Relaxed structures: Pd2SnTe3Se3

One point defect at a time was put into Pd2SnTe3Se3: Pd vacancy (site 1 of 2); Te vacancy (5-fold site); H interstitial. The perfect cell has 27 atoms. Its lattice was held, and the atoms relaxed.

Pd2SnTe3Se3 (Cm), relaxed in PBEsol:
{"group": "Cm", "cell": {"a": 12.289, "b": 3.982, "c": 8.587, "beta": 93.25}, "sites": [["Pd", "2a", 0.0587, 0.5, 0.1092], ["Pd", "2a", 0.2245, 0, 0.4404], ["Se", "2a", 0.048, 0.5, 0.8088], ["Se", "2a", 0.1971, 0, 0.141], ["Se", "2a", 0.3638, 0.5, 0.4526], ["Sn", "2a", 0.3947, 0.5, 0.7704], ["Te", "2a", 0.0787, 0.5, 0.4157], ["Te", "2a", 0.2242, 0, 0.7521], ["Te", "2a", 0.4103, 0.5, 0.1099]]}

A neutral Pd vacancy (site 1 of 2) in Pd2SnTe3Se3 (Cm), 27-atom cell, relaxed in PBEsol (doubtful: the cell, or its vacuum, may be too small for this result):
26
Lattice="6.1443 -5.9726 -0.0467 -6.1443 -5.9726 0.0467 0.4222 0 -8.5769" pbc="T T T"
Se -0.217 -9.931 -6.943
Se -0.163 -5.973 -6.928
Se -0.217 -2.015 -6.943
Sn 1.666 -7.953 -6.668
Sn 1.666 -3.993 -6.668
Sn -4.504 -5.973 -6.564
Te 3.763 -5.973 -6.547
Te -2.359 -7.906 -6.351
Te -2.359 -4.039 -6.351
Se 1.925 -7.962 -3.966
Se 1.925 -3.983 -3.966
Pd 3.607 -5.973 -3.857
Se -4.356 -5.973 -3.84
Pd -2.612 -7.996 -3.721
Pd -2.612 -3.949 -3.721
Te -0.754 -9.959 -3.605
Te -0.754 -1.986 -3.605
Te -0.953 -5.973 -3.072
Se 3.819 -5.973 -1.258
Se -2.7 -8.248 -1.206
Se -2.7 -3.697 -1.206
Pd -0.68 -9.957 -0.958
Te 1.283 -8.067 -1.021
Te 1.283 -3.878 -1.021
Pd -0.68 -1.988 -0.958
Te -5.017 -5.973 -0.902

A neutral Te vacancy (5-fold site) in Pd2SnTe3Se3 (Cm), 27-atom cell, relaxed in PBEsol:
26
Lattice="6.1443 -5.9726 -0.0467 -6.1443 -5.9726 0.0467 0.4222 0 -8.5769" pbc="T T T"
Se -0.168 -5.973 -6.957
Se -0.285 -9.987 -6.909
Se -0.285 -1.958 -6.909
Sn 1.57 -8.053 -6.64
Sn -4.55 -5.973 -6.553
Sn 1.57 -3.892 -6.64
Te -2.411 -7.959 -6.423
Te -2.411 -3.987 -6.423
Se 1.904 -7.897 -3.954
Se 1.904 -4.048 -3.954
Pd -2.583 -7.982 -3.76
Se -4.289 -5.973 -3.84
Pd -2.583 -3.963 -3.76
Pd 3.497 -5.973 -3.677
Te -0.862 -10.038 -3.595
Te -0.814 -5.973 -3.57
Te -0.862 -1.907 -3.595
Se -2.329 -7.983 -1.208
Se -2.329 -3.962 -1.208
Pd -0.656 -9.957 -0.955
Te 1.195 -7.958 -0.983
Pd -0.637 -5.973 -0.953
Se 3.835 -5.973 -1.021
Te 1.195 -3.987 -0.983
Pd -0.656 -1.989 -0.955
Te -5.024 -5.973 -0.89

A neutral H interstitial in Pd2SnTe3Se3 (Cm), 27-atom cell, relaxed in PBEsol:
28
Lattice="6.1443 -5.9726 -0.0467 -6.1443 -5.9726 0.0467 0.4222 0 -8.5769" pbc="T T T"
Se -0.089 -10.003 -6.932
Se -0.158 -5.954 -6.934
Se -0.109 -1.968 -6.924
Sn 1.716 -7.946 -6.634
Sn -4.347 -5.99 -6.584
Sn 1.718 -3.983 -6.594
Te 3.816 -5.966 -6.474
Te -2.322 -3.94 -6.469
Te -2.31 -7.997 -6.366
Se 1.961 -7.943 -3.909
Se -4.11 -5.921 -3.883
Se 1.854 -4.052 -3.876
Pd 3.661 -5.949 -3.797
Pd -2.43 -3.918 -3.789
Pd -2.476 -7.866 -3.748
Te -0.55 -5.824 -3.638
Te -0.667 -1.92 -3.584
Te -0.758 -9.876 -3.529
Se -2.494 -7.542 -1.271
Se 3.95 -5.955 -1.236
Se -2.226 -3.91 -1.212
Te 1.195 -7.957 -0.959
Pd -0.565 -5.897 -0.963
Pd -0.512 -10.023 -0.901
Te -4.836 -5.991 -0.915
Te 1.268 -3.982 -0.919
Pd -0.525 -1.973 -0.943
H -1.863 -8.977 -0.742
